Relaxed structures: CrTi2Ge2

In CrTi2Ge2, one Ti atom in 12 was replaced by Zr, Ta or W. All runs used one cell of 30 atoms, in which the atoms and the lattice relaxed.

CrTi2Ge2 (P4/mbm), relaxed in r2SCAN:
{"group": "P4/mbm", "cell": {"a": 6.427, "c": 3.598}, "sites": [["Cr", "2b", 0, 0, 0.5], ["Ge", "4h", 0.1366, 0.3634, 0.5], ["Ti", "4g", 0.1697, 0.6697, 0]]}

CrTi2Ge2 (P4/mbm), relaxed in PBEsol:
{"group": "P4/mbm", "cell": {"a": 6.391, "c": 3.569}, "sites": [["Cr", "2b", 0, 0, 0.5], ["Ge", "4h", 0.1376, 0.3624, 0.5], ["Ti", "4g", 0.1687, 0.6687, 0]]}

CrTi2Ge2 (P4/mbm), relaxed in HSE06:
{"group": "P4/mbm", "cell": {"a": 6.417, "c": 3.564}, "sites": [["Cr", "2b", 0, 0, 0.5], ["Ge", "4h", 0.1353, 0.3647, 0.5], ["Ti", "4g", 0.1709, 0.6709, 0]]}

CrTi2Ge2 (P4/mbm), relaxed in HSE12:
{"group": "P4/mbm", "cell": {"a": 6.416, "c": 3.546}, "sites": [["Cr", "2b", 0, 0, 0.5], ["Ge", "4h", 0.1344, 0.3656, 0.5], ["Ti", "4g", 0.1716, 0.6716, 0]]}

Zr substituting for Ti in CrTi2Ge2 (P4/mbm), 1 in 12, relaxed in r2SCAN:
{"group": "Amm2", "cell": {"a": 10.9, "b": 9.078, "c": 9.144}, "sites": [["Cr", "4e", 0.5, 0.2496, 0.25], ["Cr", "8f", 0.1767, 0.2492, 0.7484], ["Ge", "2b", 0.5, 0, 0.1359], ["Ge", "2b", 0.5, 0, 0.8626], ["Ge", "4c", 0.1679, 0, 0.1386], ["Ge", "4c", 0.1728, 0, 0.8689], ["Ge", "4e", 0.5, 0.1358, 0.5002], ["Ge", "8f", 0.1695, 0.1387, 0.4956], ["Ti", "2a", 0, 0, 0.329], ["Ti", "4c", 0.3333, 0, 0.6696], ["Ti", "4c", 0.3359, 0, 0.3289], ["Ti", "4d", 0, 0.1683, 0.0016], ["Ti", "8f", 0.3362, 0.1699, 0.0022], ["Zr", "2a", 0, 0, 0.6721]]}

Zr substituting for Ti in CrTi2Ge2 (P4/mbm), 1 in 12, relaxed in PBEsol:
{"group": "Amm2", "cell": {"a": 10.862, "b": 9.007, "c": 9.073}, "sites": [["Cr", "4e", 0.5, 0.2497, 0.25], ["Cr", "8f", 0.186, 0.2488, 0.7482], ["Ge", "2b", 0.5, 0, 0.1367], ["Ge", "2b", 0.5, 0, 0.8619], ["Ge", "4c", 0.1681, 0, 0.1403], ["Ge", "4c", 0.1731, 0, 0.8676], ["Ge", "4e", 0.5, 0.1366, 0.5001], ["Ge", "8f", 0.1695, 0.1402, 0.4954], ["Ti", "2a", 0, 0, 0.3302], ["Ti", "4c", 0.334, 0, 0.669], ["Ti", "4c", 0.3366, 0, 0.3295], ["Ti", "4d", 0, 0.1669, 0.0015], ["Ti", "8f", 0.3368, 0.1695, 0.0023], ["Zr", "2a", 0, 0, 0.6711]]}

Zr substituting for Ti in CrTi2Ge2 (P4/mbm), 1 in 12, relaxed in HSE06:
{"group": "Amm2", "cell": {"a": 10.79, "b": 9.06, "c": 9.143}, "sites": [["Cr", "4e", 0.5, 0.2494, 0.2502], ["Cr", "8f", 0.1728, 0.2494, 0.7486], ["Ge", "2b", 0.5, 0, 0.1346], ["Ge", "2b", 0.5, 0, 0.8639], ["Ge", "4c", 0.1679, 0, 0.137], ["Ge", "4c", 0.1727, 0, 0.8701], ["Ge", "4e", 0.5, 0.1349, 0.5004], ["Ge", "8f", 0.1696, 0.1373, 0.4957], ["Ti", "2a", 0, 0, 0.3277], ["Ti", "4c", 0.3332, 0, 0.6708], ["Ti", "4c", 0.3357, 0, 0.3278], ["Ti", "4d", 0, 0.1697, 0.0017], ["Ti", "8f", 0.336, 0.1708, 0.0019], ["Zr", "2a", 0, 0, 0.6732]]}

Zr substituting for Ti in CrTi2Ge2 (P4/mbm), 1 in 12, relaxed in HSE12:
{"group": "Amm2", "cell": {"a": 10.731, "b": 9.056, "c": 9.147}, "sites": [["Cr", "4e", 0.5, 0.2493, 0.2503], ["Cr", "8f", 0.1721, 0.2494, 0.7487], ["Ge", "2b", 0.5, 0, 0.1335], ["Ge", "2b", 0.5, 0, 0.8649], ["Ge", "4c", 0.1679, 0, 0.136], ["Ge", "4c", 0.1727, 0, 0.8711], ["Ge", "4e", 0.5, 0.134, 0.5006], ["Ge", "8f", 0.1697, 0.1362, 0.4958], ["Ti", "2a", 0, 0, 0.327], ["Ti", "4c", 0.3332, 0, 0.6716], ["Ti", "4c", 0.3357, 0, 0.3271], ["Ti", "4d", 0, 0.1706, 0.0016], ["Ti", "8f", 0.3359, 0.1715, 0.0016], ["Zr", "2a", 0, 0, 0.674]]}

Ta substituting for Ti in CrTi2Ge2 (P4/mbm), 1 in 12, relaxed in r2SCAN:
{"group": "Amm2", "cell": {"a": 10.828, "b": 9.074, "c": 9.1}, "sites": [["Cr", "4e", 0.5, 0.2495, 0.2502], ["Cr", "8f", 0.162, 0.2483, 0.7489], ["Ge", "2b", 0.5, 0, 0.1363], ["Ge", "2b", 0.5, 0, 0.8621], ["Ge", "4c", 0.1662, 0, 0.1382], ["Ge", "4c", 0.1698, 0, 0.8667], ["Ge", "4e", 0.5, 0.1367, 0.5005], ["Ge", "8f", 0.1682, 0.1377, 0.4974], ["Ta", "2a", 0, 0, 0.671], ["Ti", "2a", 0, 0, 0.3316], ["Ti", "4c", 0.3322, 0, 0.6689], ["Ti", "4c", 0.3344, 0, 0.3301], ["Ti", "4d", 0, 0.1699, 0.9996], ["Ti", "8f", 0.3341, 0.1691, 0.0014]]}

Ta substituting for Ti in CrTi2Ge2 (P4/mbm), 1 in 12, relaxed in PBEsol:
{"group": "Amm2", "cell": {"a": 10.744, "b": 9.025, "c": 9.052}, "sites": [["Cr", "4e", 0.5, 0.2495, 0.2502], ["Cr", "8f", 0.1622, 0.2483, 0.7488], ["Ge", "2b", 0.5, 0, 0.1373], ["Ge", "2b", 0.5, 0, 0.8611], ["Ge", "4c", 0.1663, 0, 0.1393], ["Ge", "4c", 0.17, 0, 0.866], ["Ge", "4e", 0.5, 0.1376, 0.5005], ["Ge", "8f", 0.1683, 0.1388, 0.4972], ["Ta", "2a", 0, 0, 0.6701], ["Ti", "2a", 0, 0, 0.3325], ["Ti", "4c", 0.3322, 0, 0.6679], ["Ti", "4c", 0.3346, 0, 0.331], ["Ti", "4d", 0, 0.1688, 0.9996], ["Ti", "8f", 0.3342, 0.1682, 0.0015]]}

Ta substituting for Ti in CrTi2Ge2 (P4/mbm), 1 in 12, relaxed in HSE06:
{"group": "Amm2", "cell": {"a": 10.733, "b": 9.063, "c": 9.089}, "sites": [["Cr", "4e", 0.5, 0.2494, 0.2503], ["Cr", "8f", 0.1636, 0.2484, 0.7489], ["Ge", "2b", 0.5, 0, 0.135], ["Ge", "2b", 0.5, 0, 0.8634], ["Ge", "4c", 0.1663, 0, 0.137], ["Ge", "4c", 0.17, 0, 0.8681], ["Ge", "4e", 0.5, 0.1354, 0.5006], ["Ge", "8f", 0.1684, 0.1365, 0.4971], ["Ta", "2a", 0, 0, 0.6719], ["Ti", "2a", 0, 0, 0.3303], ["Ti", "4c", 0.3321, 0, 0.6701], ["Ti", "4c", 0.3345, 0, 0.3289], ["Ti", "4d", 0, 0.1711, 0.9998], ["Ti", "8f", 0.3342, 0.1703, 0.0015]]}

Ta substituting for Ti in CrTi2Ge2 (P4/mbm), 1 in 12, relaxed in HSE12:
{"group": "Amm2", "cell": {"a": 10.68, "b": 9.059, "c": 9.083}, "sites": [["Cr", "4e", 0.5, 0.2495, 0.2502], ["Cr", "8f", 0.164, 0.2485, 0.7489], ["Ge", "2b", 0.5, 0, 0.1342], ["Ge", "2b", 0.5, 0, 0.8646], ["Ge", "4c", 0.1663, 0, 0.1361], ["Ge", "4c", 0.1701, 0, 0.869], ["Ge", "4e", 0.5, 0.1344, 0.5004], ["Ge", "8f", 0.1684, 0.1355, 0.4972], ["Ta", "2a", 0, 0, 0.6726], ["Ti", "2a", 0, 0, 0.3295], ["Ti", "4c", 0.3324, 0, 0.6708], ["Ti", "4c", 0.3344, 0, 0.3282], ["Ti", "4d", 0, 0.1718, 0.9995], ["Ti", "8f", 0.3342, 0.1711, 0.0016]]}

W substituting for Ti in CrTi2Ge2 (P4/mbm), 1 in 12, relaxed in r2SCAN:
{"group": "Amm2", "cell": {"a": 10.824, "b": 9.071, "c": 9.061}, "sites": [["Cr", "4e", 0.5, 0.2494, 0.25], ["Cr", "8f", 0.156, 0.2487, 0.7494], ["Ge", "2b", 0.5, 0, 0.1367], ["Ge", "2b", 0.5, 0, 0.8618], ["Ge", "4c", 0.1651, 0, 0.1381], ["Ge", "4c", 0.1676, 0, 0.8645], ["Ge", "4e", 0.5, 0.1372, 0.5005], ["Ge", "8f", 0.1677, 0.1375, 0.4987], ["Ti", "2a", 0, 0, 0.3336], ["Ti", "4c", 0.3318, 0, 0.6685], ["Ti", "4c", 0.3336, 0, 0.3308], ["Ti", "4d", 0, 0.1708, 0.9984], ["Ti", "8f", 0.3331, 0.1688, 0.0013], ["W", "2a", 0, 0, 0.6689]]}

W substituting for Ti in CrTi2Ge2 (P4/mbm), 1 in 12, relaxed in PBEsol:
{"group": "Amm2", "cell": {"a": 10.747, "b": 9.017, "c": 9.014}, "sites": [["Cr", "4e", 0.5, 0.2494, 0.2501], ["Cr", "8f", 0.1544, 0.2485, 0.7493], ["Ge", "2b", 0.5, 0, 0.1376], ["Ge", "2b", 0.5, 0, 0.8607], ["Ge", "4c", 0.1653, 0, 0.1393], ["Ge", "4c", 0.1678, 0, 0.8639], ["Ge", "4e", 0.5, 0.1382, 0.5006], ["Ge", "8f", 0.168, 0.1387, 0.4984], ["Ti", "2a", 0, 0, 0.3346], ["Ti", "4c", 0.3319, 0, 0.6676], ["Ti", "4c", 0.334, 0, 0.3317], ["Ti", "4d", 0, 0.1699, 0.9989], ["Ti", "8f", "1/3", 0.1677, 0.001], ["W", "2a", 0, 0, 0.6678]]}

W substituting for Ti in CrTi2Ge2 (P4/mbm), 1 in 12, relaxed in HSE06:
{"group": "Amm2", "cell": {"a": 10.734, "b": 9.059, "c": 9.042}, "sites": [["Cr", "4e", 0.5, 0.2494, 0.2502], ["Cr", "8f", 0.1586, 0.2489, 0.7495], ["Ge", "2b", 0.5, 0, 0.1357], ["Ge", "2b", 0.5, 0, 0.863], ["Ge", "4c", 0.165, 0, 0.1369], ["Ge", "4c", 0.1677, 0, 0.8658], ["Ge", "4e", 0.5, 0.1358, 0.5007], ["Ge", "8f", 0.1678, 0.1363, 0.4986], ["Ti", "2a", 0, 0, 0.3324], ["Ti", "4c", 0.3313, 0, 0.6696], ["Ti", "4c", 0.3337, 0, 0.3299], ["Ti", "4d", 0, 0.1721, 0.9972], ["Ti", "8f", 0.3333, 0.17, 0.0017], ["W", "2a", 0, 0, 0.6692]]}

W substituting for Ti in CrTi2Ge2 (P4/mbm), 1 in 12, relaxed in HSE12:
{"group": "Amm2", "cell": {"a": 10.689, "b": 9.058, "c": 9.038}, "sites": [["Cr", "4e", 0.5, 0.2495, 0.2502], ["Cr", "8f", 0.1591, 0.249, 0.7495], ["Ge", "2b", 0.5, 0, 0.1351], ["Ge", "2b", 0.5, 0, 0.8637], ["Ge", "4c", 0.165, 0, 0.1362], ["Ge", "4c", 0.1677, 0, 0.8665], ["Ge", "4e", 0.5, 0.1351, 0.5007], ["Ge", "8f", 0.1678, 0.1356, 0.4985], ["Ti", "2a", 0, 0, 0.3317], ["Ti", "4c", 0.3312, 0, 0.6703], ["Ti", "4c", 0.3337, 0, 0.3294], ["Ti", "4d", 0, 0.1726, 0.997], ["Ti", "8f", 0.3333, 0.1706, 0.0018], ["W", "2a", 0, 0, 0.6696]]}
